Relaxed structures from a DFT study of B on O's site in HfSiO4 (I41/amd)

They can include metastable forms and reference structures, such as a clean host or a free molecule. Learned potentials proposed many of the starting structures, and made any amorphous part.

A periodic cell (BHf16O63Si16, charge +3), relaxed in DD-RSH-CAM:
96
Lattice="6.5812 -6.5812 5.9708 6.5812 6.5812 5.9708 -6.5812 -6.5812 5.9708" pbc="T T T"
B 1.421 0.222 2.264
O -1.135 -1.611 2.581
O 1.251 -1.166 2.708
Si -0.051 -1.554 3.76
Hf 3.391 1.714 3.848
O 3.269 -2.832 4.117
O 3.363 -0.415 4.107
O 0.063 -2.819 4.723
O -0.098 -0.398 4.852
Hf -0.016 -4.937 5.215
Si 3.292 -1.615 5.205
O 4.515 -4.98 5.65
O -4.577 -4.864 5.58
O 2.086 -4.935 5.625
O 2.085 1.66 5.627
O -2.148 -5.016 5.698
O 4.505 1.687 5.666
O 2.075 -1.6 6.27
O 4.493 -1.646 6.284
Hf 6.529 4.813 6.625
Si -3.412 -4.909 6.672
Si 3.287 -4.935 6.709
Hf -0.004 -1.634 6.737
Hf 6.566 -1.626 6.715
Si 3.274 1.658 6.733
O 0.004 -6.13 7.11
O 6.546 -3.828 7.069
O -0.019 -3.719 7.103
O 6.561 0.444 7.123
O 6.612 2.855 7.159
O -3.81 -6.232 7.68
O 3.305 -6.135 7.794
O -3.319 -3.82 7.843
O 3.28 -3.727 7.779
O 3.283 0.449 7.796
O 3.284 2.866 7.793
Hf -3.168 -8.358 8.194
Hf 3.279 -8.221 8.217
Si 6.506 -4.981 8.153
Si -0.001 -4.923 8.181
Hf 3.279 -1.645 8.204
Si 6.563 1.625 8.223
O -1.182 -8.192 8.595
O 1.216 -8.204 8.61
O 5.368 -1.656 8.605
O 7.772 -1.68 8.594
O -1.223 -1.608 8.639
O 1.185 -1.618 8.63
O 7.849 -5.236 9.189
O -1.221 -4.973 9.252
O 1.187 -4.919 9.274
O 5.395 -4.929 9.286
O 5.361 1.644 9.302
O 7.772 1.624 9.286
Si 0.02 -8.184 9.681
Hf 3.266 -4.931 9.685
Si 6.574 -1.66 9.68
Si -0.016 -1.606 9.705
Hf 3.278 1.634 9.68
Hf 9.83 1.611 9.705
O 3.325 -9.437 10.103
O 3.31 -7.027 10.116
O 3.284 -2.859 10.109
O 9.863 -2.839 10.127
O 3.236 -0.444 10.136
O 9.847 -0.44 10.102
O -0.024 -9.394 10.745
O 6.613 -2.886 10.732
O 0.006 -6.999 10.769
O -0.048 -2.849 10.758
O 6.574 -0.458 10.766
O -0.006 -0.425 10.848
Hf -0.035 -11.423 11.044
Si 3.294 -8.24 11.189
Hf 0.026 -4.962 11.183
Si 3.251 -1.664 11.193
Si 9.856 -1.623 11.19
Hf 6.517 -4.923 11.271
O 2.066 -4.949 11.6
O 4.472 -4.927 11.614
O 2.077 -8.262 12.254
O 4.49 -8.269 12.281
O 2.047 -1.745 12.286
O 4.468 -1.638 12.278
O 8.665 -1.633 12.271
O 11.073 -1.628 12.252
Hf 6.606 -1.619 12.646
Si 3.263 -4.968 12.678
O 6.554 -6.118 13.1
O 6.543 -3.704 13.083
O 3.266 -6.165 13.752
O 3.257 -3.764 13.767
Hf 3.28 -8.23 14.156
Si 6.552 -4.908 14.151
O 5.347 -4.899 15.227
O 7.757 -4.903 15.216

A periodic cell (BHf16O63Si16, charge +2, net moment 1 μB), relaxed in DD-RSH-CAM:
96
Lattice="6.5812 -6.5812 5.9708 6.5812 6.5812 5.9708 -6.5812 -6.5812 5.9708" pbc="T T T"
O 1.168 -1.606 2.592
O -1.211 -1.27 2.614
Si 0.048 -1.543 3.734
Hf 3.27 1.636 3.71
O 3.256 -2.863 4.146
O 3.282 -0.455 4.153
O -0.059 -2.801 4.72
O 0.021 -0.376 4.819
Hf 0.003 -4.917 5.231
Si 3.286 -1.666 5.226
O -4.518 -4.994 5.643
O -2.095 -4.926 5.633
O 4.565 -4.86 5.563
O 2.096 1.649 5.638
O 4.503 1.623 5.63
O 2.149 -5.035 5.708
O 2.08 -1.675 6.301
O 4.496 -1.698 6.302
Hf 6.628 4.778 6.598
Si -3.301 -4.943 6.713
Si 3.423 -4.926 6.678
Hf 6.587 -1.673 6.73
Hf -0.01 -1.618 6.712
Si 3.301 1.606 6.704
O -0.009 -6.12 7.117
O 6.57 -3.904 7.092
O 0.021 -3.71 7.112
O 6.584 0.401 7.143
O 6.552 2.808 7.146
O 3.914 -6.242 7.644
B 5.356 -6.566 7.82
O -3.295 -6.144 7.795
O 3.302 -3.832 7.837
O -3.304 -3.734 7.779
O 3.306 0.408 7.783
O 3.293 2.806 7.803
Hf 3.192 -8.353 8.197
Hf -3.286 -8.224 8.221
Si 0.014 -4.917 8.196
Hf 3.291 -1.665 8.196
Si 6.584 1.598 8.225
Si 6.436 -4.917 8.341
O -1.214 -8.22 8.624
O 1.195 -8.194 8.619
O 5.383 -1.693 8.628
O 7.781 -1.658 8.608
O -1.2 -1.632 8.619
O 1.213 -1.607 8.616
O 1.241 -4.988 9.253
O 7.738 -4.97 9.289
O -1.19 -4.922 9.278
O 5.374 1.633 9.286
O 7.78 1.639 9.315
O 5.333 -4.613 9.493
Si -0.016 -8.206 9.695
Si 0.009 -1.624 9.684
Si 6.592 -1.631 9.704
Hf 3.316 1.611 9.71
Hf 9.871 1.627 9.702
Hf 3.278 -4.864 9.845
O 3.313 -9.418 10.09
O 3.264 -7.003 10.07
O 9.828 -2.87 10.098
O 3.239 -2.826 10.136
O 9.922 -0.462 10.145
O 3.319 -0.437 10.104
O 0.045 -2.872 10.725
O 0.022 -9.422 10.757
O -0.02 -7.027 10.786
O 6.656 -2.79 10.825
O 0.004 -0.442 10.812
O 6.57 -0.406 10.761
Hf 0.027 -11.458 11.072
Si 3.286 -8.2 11.173
Hf -0.026 -4.986 11.172
Si 9.885 -1.687 11.193
Si 3.299 -1.616 11.197
Hf 6.59 -4.87 11.25
O 2.06 -4.92 11.644
O 4.469 -4.94 11.692
O 2.076 -8.233 12.244
O 4.489 -8.19 12.252
O 11.085 -1.843 12.264
O 2.09 -1.613 12.262
O 4.497 -1.646 12.271
O 8.693 -1.601 12.302
Si 3.256 -4.939 12.742
Hf 6.564 -1.604 12.667
O 6.596 -6.122 13.1
O 6.605 -3.696 13.108
O 3.246 -6.147 13.803
O 3.249 -3.725 13.792
Hf 3.29 -8.242 14.175
Si 6.594 -4.916 14.155
O 5.388 -4.92 15.219
O 7.8 -4.913 15.234

A periodic cell (BHf16O63Si16, charge +1), relaxed in DD-RSH-CAM:
96
Lattice="6.5812 -6.5812 5.9708 6.5812 6.5812 5.9708 -6.5812 -6.5812 5.9708" pbc="T T T"
B 1.071 0.052 1.737
O -1.209 -1.579 2.633
O 1.165 -1.281 2.602
Si -0.052 -1.517 3.736
Hf 3.281 1.73 3.884
O 3.248 -2.814 4.136
O 3.298 -0.401 4.116
O 0.047 -2.776 4.74
O -0.015 -0.356 4.838
Hf -0.008 -4.9 5.244
Si 3.286 -1.6 5.216
O -4.542 -4.809 5.572
O -2.142 -5.017 5.732
O 4.511 -4.978 5.671
O 2.092 -4.91 5.656
O 4.514 1.668 5.689
O 2.108 1.647 5.755
O 2.088 -1.591 6.298
O 4.494 -1.637 6.291
Hf 6.562 4.843 6.597
Si -3.422 -4.925 6.706
Si 3.297 -4.928 6.737
Hf 6.572 -1.684 6.749
Hf 0.002 -1.605 6.71
Si 3.328 1.653 6.792
O 0.011 -6.108 7.14
O 6.599 -3.877 7.139
O -0.02 -3.702 7.127
O 6.577 0.405 7.17
O 6.613 2.814 7.162
O -3.935 -6.219 7.637
O 3.287 -6.123 7.823
O 3.3 -3.717 7.799
O 3.329 2.869 7.841
O -3.302 -3.812 7.855
O 3.341 0.446 7.854
Hf -3.248 -8.307 8.199
Hf 3.287 -8.208 8.24
Si -0.017 -4.906 8.219
Hf 3.289 -1.645 8.224
Si 6.582 1.615 8.241
Si 6.754 -4.909 8.398
O -1.219 -8.188 8.649
O -1.219 -1.627 8.606
O 1.198 -1.64 8.615
O 5.378 -1.646 8.631
O 1.197 -8.218 8.652
O 7.778 -1.681 8.663
O -1.249 -4.979 9.267
O 1.188 -4.912 9.298
O 5.426 -4.925 9.34
O 7.789 1.647 9.311
O 5.382 1.656 9.333
O 7.826 -4.519 9.562
Si -0.004 -8.218 9.725
Hf 3.32 -4.93 9.712
Si -0.017 -1.646 9.673
Si 6.564 -1.615 9.732
Hf 3.29 1.648 9.729
Hf 9.856 1.635 9.73
O 3.318 -9.424 10.132
O 3.281 -7.014 10.148
O 3.352 -2.854 10.108
O 9.841 -0.421 10.123
O 9.932 -2.808 10.16
O 3.236 -0.448 10.166
O -0.038 -2.878 10.72
O -0.032 -9.433 10.791
O 0.007 -7.028 10.81
O -0.028 -0.446 10.76
O 6.589 -0.385 10.781
O 6.48 -2.759 10.871
Hf -0.006 -11.515 11.15
Si 3.284 -8.229 11.213
Hf 0.023 -4.968 11.204
Si 3.289 -1.678 11.209
Si 9.863 -1.599 11.221
Hf 6.568 -4.846 11.284
O 2.078 -4.945 11.623
O 4.482 -4.913 11.645
O 2.08 -8.266 12.296
O 4.492 -8.236 12.281
O 2.101 -1.886 12.268
O 4.472 -1.567 12.324
O 8.657 -1.631 12.289
O 11.064 -1.585 12.287
Si 3.273 -4.953 12.704
Hf 6.585 -1.592 12.708
O 6.561 -6.115 13.132
O 6.556 -3.69 13.148
O 3.27 -6.158 13.776
O 3.287 -3.756 13.803
Hf 3.284 -8.234 14.186
Si 6.565 -4.914 14.197
O 7.78 -4.926 15.249
O 5.361 -4.917 15.273

A periodic cell (BHf16O63Si16, net moment 1 μB), relaxed in DD-RSH-CAM:
96
Lattice="6.5812 -6.5812 5.9708 6.5812 6.5812 5.9708 -6.5812 -6.5812 5.9708" pbc="T T T"
B 0.444 0.011 1.657
O 1.043 -1.209 2.524
O -1.304 -1.789 2.679
Si -0.107 -1.549 3.702
Hf 3.288 1.652 3.766
O 3.207 -2.842 4.117
O 3.263 -0.445 4.142
O 0.087 -2.793 4.723
O -0.09 -0.384 4.809
Hf 0.012 -4.92 5.207
Si 3.261 -1.652 5.215
O -4.472 -4.951 5.627
O 2.105 -4.95 5.645
O -2.074 -4.932 5.647
O 4.521 -4.995 5.656
O 2.095 1.602 5.707
O 4.508 1.627 5.651
O 4.478 -1.693 6.279
O 2.07 -1.627 6.297
Hf 6.491 4.751 6.543
Si 3.312 -4.965 6.726
Si -3.286 -4.947 6.722
Hf 6.558 -1.727 6.727
Hf -0.016 -1.633 6.681
Si 3.312 1.612 6.745
O 0 -6.138 7.12
O 6.559 -3.837 7.135
O 0.005 -3.73 7.11
O 6.566 0.356 7.146
O 6.624 2.752 7.124
O -3.283 -6.151 7.798
O 3.314 -6.163 7.809
O 3.291 -3.751 7.787
O -3.298 -3.745 7.796
O 3.335 0.407 7.817
O 3.287 2.82 7.812
Hf 3.257 -8.254 8.218
Hf -3.282 -8.227 8.184
Si 0.003 -4.937 8.197
Hf 3.279 -1.675 8.211
Si 6.586 1.566 8.212
Si 6.653 -4.892 8.378
O -1.237 -8.254 8.641
O 1.172 -8.249 8.633
O -1.231 -1.67 8.568
O 1.193 -1.666 8.589
O 5.361 -1.684 8.632
O 7.762 -1.696 8.647
O -1.204 -4.969 9.271
O 1.208 -4.971 9.271
O 5.384 1.629 9.289
O 7.789 1.601 9.287
O 5.38 -4.787 9.395
O 7.812 -4.643 9.49
Si -0.028 -1.693 9.63
Si -0.023 -8.288 9.714
Hf 3.313 -4.952 9.717
Si 6.555 -1.641 9.722
Hf 3.299 1.623 9.717
Hf 9.873 1.622 9.709
O 3.224 -9.46 10.126
O 3.272 -7.042 10.126
O 3.28 -2.873 10.108
O 9.882 -2.857 10.119
O 3.269 -0.468 10.136
O 9.838 -0.456 10.112
O -0.033 -2.934 10.665
O -0.055 -0.506 10.719
O -0.01 -9.498 10.784
O -0.022 -7.083 10.786
O 6.565 -0.409 10.763
O 6.524 -2.789 10.86
Hf 0.036 -11.619 11.215
Si 3.257 -8.254 11.193
Hf 0.008 -5.025 11.17
Si 3.273 -1.685 11.198
Si 9.823 -1.656 11.186
Hf 6.572 -4.874 11.268
O 2.072 -4.974 11.61
O 4.476 -4.931 11.655
O 4.478 -8.265 12.243
O 2.062 -8.252 12.283
O 2.083 -1.781 12.269
O 8.627 -1.65 12.268
O 11.021 -1.687 12.255
O 4.475 -1.638 12.287
Si 3.262 -4.951 12.704
Hf 6.56 -1.628 12.7
O 6.57 -6.15 13.125
O 6.578 -3.731 13.152
O 3.269 -6.162 13.77
O 3.255 -3.747 13.784
Hf 3.264 -8.25 14.171
Si 6.575 -4.956 14.207
O 5.366 -4.96 15.27
O 7.783 -4.989 15.276

A periodic cell (BHf16O63Si16, charge -1, net moment 2 μB), relaxed in DD-RSH-CAM:
96
Lattice="6.5812 -6.5812 5.9708 6.5812 6.5812 5.9708 -6.5812 -6.5812 5.9708" pbc="T T T"
O -1.232 -1.745 2.674
O 1.233 -1.744 2.674
Si 0 -1.643 3.698
Hf 3.273 1.654 3.743
O 3.311 -2.849 4.149
O 3.282 -0.434 4.143
O 0 -2.832 4.815
O 0 -0.415 4.759
Hf 0 -4.918 5.232
Si 3.295 -1.64 5.214
O -4.483 -4.91 5.614
O 4.483 -4.909 5.614
O 4.501 1.637 5.64
O -2.086 -4.94 5.657
O 2.086 -4.94 5.656
O 2.096 1.634 5.679
O 2.088 -1.64 6.28
O 4.494 -1.629 6.295
Hf 6.582 4.82 6.593
Si -3.308 -4.936 6.717
Si 3.308 -4.936 6.717
Hf 0 -1.642 6.672
Hf 6.582 -1.641 6.703
Si 3.308 1.637 6.731
O 0 -6.136 7.136
O 0 -3.731 7.132
O 6.581 0.405 7.149
O 6.582 2.773 7.113
O 6.582 -3.611 7.181
B 6.58 -6.259 7.255
O -3.324 -6.136 7.798
O 3.324 -6.136 7.798
O -3.299 -3.727 7.786
O 3.299 -3.727 7.786
O 3.318 0.431 7.8
O 3.296 2.841 7.802
Hf -3.318 -8.231 8.2
Hf 3.318 -8.23 8.202
Si 0 -4.935 8.21
Hf 3.301 -1.648 8.202
Si 6.582 1.61 8.22
Si 6.581 -4.763 8.323
O -1.209 -8.231 8.625
O 1.21 -8.231 8.625
O -1.212 -1.676 8.57
O 1.213 -1.675 8.57
O 5.37 -1.62 8.655
O 7.793 -1.62 8.655
O -1.212 -4.95 9.275
O 1.212 -4.95 9.274
O 5.377 1.64 9.294
O 7.786 1.639 9.294
O 5.368 -4.707 9.418
O 7.794 -4.707 9.418
Si 0 -1.686 9.627
Si 0 -8.25 9.696
Hf 3.309 -4.927 9.716
Si 6.581 -1.613 9.721
Hf 3.287 1.648 9.709
Hf 9.876 1.648 9.708
O 3.271 -9.431 10.12
O 3.301 -7.015 10.114
O 3.286 -2.848 10.108
O 9.876 -2.847 10.108
O 3.281 -0.44 10.121
O 9.882 -0.441 10.121
O 0 -2.912 10.679
O 0 -0.483 10.673
O 0 -9.442 10.774
O 0 -7.03 10.76
O 6.582 -2.785 10.838
O 6.581 -0.4 10.784
Hf 0 -11.579 11.203
Si 3.287 -8.222 11.185
Hf 0.001 -4.974 11.182
Hf 6.581 -4.894 11.231
Si 3.302 -1.651 11.187
Si 9.861 -1.651 11.187
O 2.08 -4.945 11.612
O 4.486 -4.947 11.651
O 2.104 -1.715 12.25
O 2.087 -8.21 12.266
O 4.493 -8.222 12.25
O 11.059 -1.715 12.25
O 4.501 -1.628 12.268
O 8.662 -1.628 12.268
Si 3.274 -4.944 12.702
Hf 6.581 -1.629 12.7
O 6.582 -6.15 13.097
O 6.582 -3.732 13.122
O 3.264 -6.15 13.771
O 3.285 -3.74 13.773
Hf 3.281 -8.229 14.171
Si 6.581 -4.953 14.182
O 5.364 -4.964 15.234
O 7.799 -4.964 15.234

A periodic cell (BHf16O63Si16, charge -2, net moment 1 μB), relaxed in DD-RSH-CAM:
96
Lattice="6.5812 -6.5812 5.9708 6.5812 6.5812 5.9708 -6.5812 -6.5812 5.9708" pbc="T T T"
O -1.298 -1.783 2.702
O 1.263 -1.783 2.689
Si -0.017 -0.874 3.113
Hf 3.26 1.67 3.755
O 3.264 -0.422 4.15
O 3.333 -2.85 4.167
O -0.012 -0.296 4.644
O -0.012 -2.887 4.968
Si 3.286 -1.632 5.215
Hf -0.013 -4.809 5.263
O -4.51 -4.922 5.646
O 4.481 -4.92 5.645
O -2.115 -4.939 5.666
O 2.087 -4.94 5.666
O 4.486 1.647 5.656
O 2.087 1.654 5.674
O 2.094 -1.61 6.288
O 4.487 -1.616 6.299
Hf -0.013 -1.709 6.544
Hf 6.572 4.796 6.537
Si -3.321 -4.933 6.732
Si 3.293 -4.933 6.732
Hf 6.568 -1.615 6.718
Si 3.289 1.646 6.737
O 6.566 2.793 7.095
O -0.014 -6.143 7.171
O -0.015 -3.726 7.247
O 6.569 -3.597 7.165
O 6.568 0.437 7.163
B 6.563 -6.325 7.437
O -3.346 -6.13 7.814
O 3.318 -6.13 7.815
O -3.302 -3.72 7.793
O 3.274 -3.72 7.792
O 3.303 0.443 7.803
O 3.266 2.847 7.807
Hf -3.335 -8.238 8.211
Hf 3.307 -8.238 8.21
Hf 3.273 -1.632 8.201
Si 6.567 1.655 8.237
Si -0.014 -4.96 8.255
Si 6.567 -4.735 8.311
O -1.222 -8.224 8.643
O 1.193 -8.224 8.641
O -1.241 -1.646 8.583
O 1.215 -1.646 8.584
O 5.359 -1.608 8.657
O 7.777 -1.607 8.658
O -1.228 -4.989 9.314
O 1.2 -4.988 9.314
O 5.35 1.663 9.287
O 7.785 1.663 9.286
O 5.347 -4.634 9.401
O 7.788 -4.635 9.4
Si -0.013 -1.673 9.606
Si -0.014 -8.267 9.71
Hf 3.293 -4.911 9.726
Si 6.568 -1.582 9.732
Hf 3.275 1.659 9.718
Hf 9.859 1.659 9.718
O 3.216 -9.432 10.139
O 3.286 -7.003 10.122
O 3.274 -2.835 10.111
O 9.864 -2.836 10.111
O 3.279 -0.428 10.126
O 9.86 -0.428 10.127
O -0.014 -2.919 10.645
O -0.012 -0.492 10.706
O -0.013 -9.462 10.784
O -0.013 -7.043 10.781
O 6.568 -2.76 10.849
O 6.567 -0.385 10.795
Si 3.267 -8.213 11.186
Hf -0.014 -4.977 11.196
Hf 6.568 -4.85 11.244
Si 3.297 -1.639 11.186
Si 9.843 -1.64 11.188
Hf -0.014 -11.604 11.276
O 2.067 -4.932 11.627
O 4.467 -4.929 11.645
O 2.089 -1.704 12.234
O 11.049 -1.706 12.237
O 2.068 -8.198 12.272
O 4.461 -8.192 12.257
O 4.484 -1.621 12.276
O 8.653 -1.621 12.274
Si 3.265 -4.935 12.707
Hf 6.568 -1.607 12.707
O 6.568 -6.134 13.058
O 6.567 -3.723 13.15
O 3.251 -6.138 13.774
O 3.288 -3.734 13.777
Hf 3.282 -8.213 14.173
Si 6.568 -4.973 14.188
O 5.352 -4.987 15.249
O 7.783 -4.987 15.249

A periodic cell (BHf16O63Si16, charge -3), relaxed in DD-RSH-CAM:
96
Lattice="6.5812 -6.5812 5.9708 6.5812 6.5812 5.9708 -6.5812 -6.5812 5.9708" pbc="T T T"
O -1.302 -1.775 2.717
O 1.255 -1.779 2.687
Si -0.021 -0.835 3.079
Hf 3.252 1.669 3.751
O 3.316 -2.84 4.156
O 3.259 -0.417 4.152
O -0.009 -0.294 4.628
O -0.009 -2.888 4.973
Si 3.282 -1.63 5.212
Hf -0.014 -4.811 5.257
O -4.47 -4.889 5.612
O 4.441 -4.883 5.611
O -2.094 -4.941 5.676
O 2.065 -4.944 5.676
O 4.486 1.648 5.651
O 2.091 1.655 5.679
O 2.093 -1.611 6.288
O 4.482 -1.616 6.296
Hf -0.013 -1.706 6.539
Hf 6.577 4.844 6.54
Si -3.313 -4.934 6.726
Si 3.285 -4.934 6.726
Hf 6.568 -1.624 6.706
Si 3.294 1.645 6.737
O 6.564 2.802 7.093
O -0.014 -6.148 7.181
O 6.572 -3.578 7.212
O 6.569 0.442 7.159
O -0.015 -3.724 7.254
B 6.558 -6.31 7.408
O -3.321 -6.13 7.811
O 3.292 -6.13 7.812
O -3.304 -3.721 7.792
O 3.278 -3.721 7.791
O 3.321 0.435 7.792
O 3.277 2.847 7.803
Hf -3.349 -8.237 8.205
Hf 3.318 -8.238 8.205
Hf 3.277 -1.631 8.201
Si 6.568 1.664 8.233
Si -0.014 -4.96 8.257
Si 6.567 -4.769 8.313
O 1.192 -8.235 8.648
O -1.241 -1.645 8.584
O 1.218 -1.647 8.586
O -1.224 -8.234 8.651
O 5.358 -1.599 8.659
O 7.782 -1.597 8.663
O -1.23 -4.985 9.314
O 1.202 -4.982 9.313
O 5.349 1.665 9.284
O 7.786 1.665 9.283
O 5.351 -4.637 9.422
O 7.784 -4.639 9.42
Si -0.012 -1.678 9.606
Si -0.015 -8.28 9.724
Hf 3.3 -4.913 9.722
Si 6.569 -1.58 9.732
Hf 3.253 1.664 9.715
Hf 9.881 1.663 9.714
O 3.227 -9.422 10.129
O 3.283 -6.997 10.126
O 3.286 -2.836 10.105
O 9.857 -2.837 10.106
O 3.284 -0.431 10.125
O 9.86 -0.432 10.128
O -0.014 -2.921 10.64
O -0.01 -0.5 10.707
O -0.013 -9.449 10.819
O -0.012 -7.032 10.774
O 6.568 -2.756 10.849
O 6.567 -0.384 10.795
Si 3.27 -8.212 11.183
Hf -0.014 -4.967 11.198
Hf 6.568 -4.852 11.245
Si 3.307 -1.643 11.184
Si 9.837 -1.645 11.187
Hf -0.015 -11.7 11.484
O 2.067 -4.928 11.623
O 4.462 -4.93 11.65
O 2.107 -1.73 12.231
O 11.035 -1.734 12.237
O 2.074 -8.198 12.272
O 4.462 -8.192 12.255
O 4.495 -1.622 12.273
O 8.644 -1.621 12.27
Si 3.26 -4.936 12.708
Hf 6.57 -1.614 12.717
O 6.568 -6.139 13.044
O 6.567 -3.726 13.142
O 3.232 -6.146 13.764
O 3.279 -3.733 13.772
Hf 3.279 -8.212 14.175
Si 6.568 -4.98 14.191
O 5.321 -5.001 15.196
O 7.815 -5.001 15.195

A periodic cell (BHf16O63Si16, charge +3), relaxed in HSE06:
96
Lattice="6.5812 -6.5812 5.9708 6.5812 6.5812 5.9708 -6.5812 -6.5812 5.9708" pbc="T T T"
O 1.144 -1.609 2.581
Hf 3.317 1.649 3.708
Si 0.056 -1.567 3.765
O 3.25 -2.863 4.13
O 3.269 -0.44 4.148
O -0.068 -2.839 4.725
O 0.103 -0.4 4.854
Hf 0.012 -4.94 5.219
Si 3.285 -1.661 5.22
O -2.077 -4.935 5.624
O 4.576 -4.861 5.582
O 4.521 1.635 5.625
O 2.104 1.658 5.638
O -4.524 -4.986 5.653
O 2.129 -5.021 5.696
O 2.085 -1.692 6.315
O 4.51 -1.685 6.286
Hf 6.634 4.83 6.64
Si -3.284 -4.935 6.709
Si 3.399 -4.904 6.67
Hf 0.001 -1.635 6.735
Hf 6.599 -1.632 6.713
Si 3.319 1.611 6.705
O -0.007 -6.138 7.111
O 6.612 -3.823 7.07
O 0.02 -3.711 7.105
O 6.604 0.438 7.118
O 6.549 2.866 7.16
O 3.8 -6.236 7.674
O -3.301 -6.143 7.794
O 3.311 -3.811 7.846
O -3.277 -3.72 7.778
O 3.312 0.411 7.784
O 3.327 2.82 7.798
Si 6.665 -5.006 8.136
Hf 3.167 -8.354 8.198
Hf -3.279 -8.218 8.216
B 5.157 -6.365 8.23
Si -0.001 -4.923 8.181
Hf 3.301 -1.653 8.189
Si 6.601 1.624 8.22
O -1.223 -8.207 8.609
O 1.186 -8.187 8.593
O 5.384 -1.681 8.59
O 7.801 -1.656 8.604
O -1.191 -1.612 8.633
O 1.227 -1.599 8.644
O 5.33 -7.756 8.677
O 5.314 -5.233 9.19
O 1.229 -4.976 9.25
O -1.193 -4.914 9.278
O 7.78 -4.943 9.279
O 5.386 1.62 9.285
O 7.807 1.644 9.303
Si -0.022 -8.178 9.683
Si 6.589 -1.662 9.679
Si 0.015 -1.598 9.715
Hf 3.333 1.614 9.713
Hf 9.885 1.635 9.684
Hf 3.196 -4.868 9.81
O 3.316 -9.421 10.086
O 3.214 -6.99 10.072
O 9.877 -2.864 10.107
O 3.304 -2.843 10.126
O 3.317 -0.433 10.097
O 9.929 -0.437 10.133
O 0.027 -9.395 10.746
O 6.548 -2.894 10.733
O -0.006 -6.99 10.774
O 0.05 -2.847 10.767
O 6.589 -0.452 10.765
O -0.002 -0.411 10.863
Hf 0.033 -11.421 11.058
Si 3.29 -8.196 11.173
Hf -0.02 -4.954 11.181
Si 9.911 -1.663 11.193
Si 3.308 -1.619 11.19
Hf 6.64 -4.926 11.253
O 2.073 -4.891 11.632
O 4.507 -4.924 11.591
O 4.514 -8.176 12.241
O 2.083 -8.229 12.253
O 11.12 -1.749 12.293
O 2.085 -1.619 12.255
O 4.503 -1.636 12.273
O 8.689 -1.637 12.279
Hf 6.558 -1.618 12.647
Si 3.31 -4.924 12.699
O 6.61 -6.124 13.098
O 6.622 -3.698 13.078
O 3.299 -6.138 13.768
O 3.298 -3.71 13.762
Hf 3.301 -8.228 14.169
Si 6.611 -4.907 14.151
O 5.399 -4.903 15.217
O 7.822 -4.899 15.23

A periodic cell (BHf16O63Si16, charge +3), relaxed in DD-RSH-CAM:
96
Lattice="6.5812 -6.5812 5.9708 6.5812 6.5812 5.9708 -6.5812 -6.5812 5.9708" pbc="T T T"
O 1.133 -1.612 2.581
Hf 3.316 1.65 3.712
Si 0.053 -1.56 3.762
O 3.256 -2.855 4.132
O 3.27 -0.447 4.145
O -0.067 -2.823 4.726
O 0.097 -0.4 4.851
Hf 0.014 -4.939 5.216
Si 3.287 -1.659 5.218
O -4.512 -4.979 5.649
O -2.085 -4.935 5.625
O 4.573 -4.865 5.582
O 4.515 1.633 5.628
O 2.111 1.654 5.643
O 2.144 -5.019 5.695
O 2.092 -1.687 6.311
O 4.502 -1.681 6.285
Hf 6.637 4.815 6.626
Si -3.285 -4.935 6.709
Si 3.405 -4.907 6.671
Hf 0.002 -1.635 6.736
Hf 6.597 -1.627 6.715
Si 3.32 1.611 6.706
O -0.003 -6.13 7.11
O 6.614 -3.828 7.072
O 0.02 -3.72 7.103
O 6.602 0.444 7.123
O 6.551 2.856 7.161
O 3.806 -6.232 7.673
O -3.305 -6.135 7.793
O 3.315 -3.82 7.844
O -3.28 -3.728 7.779
O 3.315 0.418 7.783
O 3.326 2.815 7.795
Si 6.658 -4.994 8.144
Hf 3.164 -8.36 8.196
Hf -3.278 -8.222 8.217
B 5.15 -6.363 8.234
Si 0.001 -4.923 8.18
Hf 3.302 -1.648 8.187
Si 6.601 1.624 8.222
O -1.215 -8.204 8.61
O 1.18 -8.191 8.596
O 5.391 -1.682 8.594
O 7.794 -1.656 8.606
O -1.184 -1.615 8.631
O 1.222 -1.607 8.641
O 5.333 -7.744 8.682
O 5.314 -5.235 9.183
O 1.221 -4.973 9.25
O -1.186 -4.918 9.274
O 7.767 -4.933 9.284
O 5.393 1.624 9.286
O 7.801 1.644 9.303
Si -0.022 -8.182 9.683
Si 6.589 -1.661 9.68
Si 0.016 -1.602 9.709
Hf 3.332 1.612 9.708
Hf 9.885 1.634 9.681
Hf 3.191 -4.864 9.819
O 3.314 -9.411 10.087
O 3.215 -6.994 10.076
O 9.879 -2.859 10.109
O 3.301 -2.836 10.127
O 3.315 -0.44 10.101
O 9.927 -0.446 10.136
O 0.023 -9.391 10.746
O 6.549 -2.885 10.735
O -0.006 -6.999 10.77
O 0.048 -2.845 10.76
O 6.589 -0.46 10.765
O 0.006 -0.422 10.853
Hf 0.035 -11.42 11.049
Si 3.288 -8.194 11.174
Hf -0.024 -4.959 11.182
Si 9.913 -1.665 11.194
Si 3.309 -1.621 11.19
Hf 6.646 -4.923 11.266
O 2.078 -4.893 11.635
O 4.498 -4.92 11.594
O 4.504 -8.18 12.241
O 2.088 -8.227 12.253
O 11.117 -1.747 12.287
O 2.092 -1.626 12.253
O 4.497 -1.633 12.271
O 8.697 -1.638 12.279
Hf 6.556 -1.619 12.647
Si 3.309 -4.923 12.701
O 6.61 -6.117 13.101
O 6.621 -3.706 13.083
O 3.3 -6.13 13.766
O 3.297 -3.717 13.762
Hf 3.301 -8.226 14.173
Si 6.611 -4.907 14.153
O 5.406 -4.904 15.217
O 7.816 -4.899 15.228
